Cubic Sc4RuNi6Al6 from first principles

The starting structure is that of Sc4Ru7Ge6 (Im-3m), with the Ru on one of its sites replaced by Ni, and Ge replaced by Al.

VASP relaxed the atoms and the lattice in PBE, with PBE PAW potentials (Al, Sc_sv, Ni_pv, Ru_pv), a 520 eV cutoff, Gaussian smearing of 0.1 eV and 5×5×5 k-points along the computed cell's own vectors. The spins are collinear and spin–orbit coupling is left out, so no moment has an orbital part. An atom's moment is the part within a sphere round it, so the atoms' moments needn't add up to the cell's.

Computing times, on virtual CPUs of a shared server
Method | k-points | Work | Runs | Total CPU time
PBE (VASP) | 5×5×5 | 1 cell of 17 atoms, relaxed | 4 | 61 min
A total includes any relaxation, mostly from another method's geometry, and further runs for band edges, spin states, other properties or references, whose cells and meshes can differ.

The PBE formation energy is against the pure elements, each relaxed by the same method, and has no fitted corrections. In a test on known compounds, such values lay typically 0.05 eV per atom from measured enthalpies, and over 0.18 in one case of ten. It doesn't show whether the crystal is stable against other compounds.

The crystal is cubic (Im-3m). Its 17-atom cell in extended XYZ format, in Å:
17
Lattice="-3.9858 3.9858 3.9858 3.9858 -3.9858 3.9858 3.9858 3.9858 -3.9858" pbc="T T T"
Al 0 0 5.412
Al 0 2.56 0
Al 2.56 0 0
Al 0 0 2.56
Al 0 5.412 0
Al 5.412 0 0
Sc 1.993 1.993 -1.993
Sc 1.993 -1.993 1.993
Sc -1.993 1.993 1.993
Sc 1.993 1.993 1.993
Ni 0 3.986 1.993
Ni 0 1.993 3.986
Ni 1.993 3.986 0
Ni 3.986 1.993 0
Ni 3.986 0 1.993
Ni 1.993 0 3.986
Ru 0 0 0

Spin moments in μB, in the same order of atoms:
PBE: 0.00 0.00 0.00 0.00 0.00 0.00 0.00 0.00 0.00 0.00 0.00 0.00 0.00 0.00 0.00 0.00 0.00

Property | Method and value
Net spin moment of the 17-atom cell | PBE gives 0.00 μB
Formation energy | PBE gives −0.603 eV/atom
Volume | PBE gives 14.90 Å³ per atom

In PBE the state given has no atom with a moment of 0.1 μB or more, and no gap or one of under 0.1 eV. Its spins started with sizes of 1.5 μB on Ni. The crystal was first relaxed from a start with parallel spins, and two other patterns of signs were then tried at that geometry. Both ended with much the same moments as the first. An order that wasn't tried may lie lower. The relaxation kept the symmetry of the atoms and their starting spins. Any distortions of under 0.02 Å were then averaged out.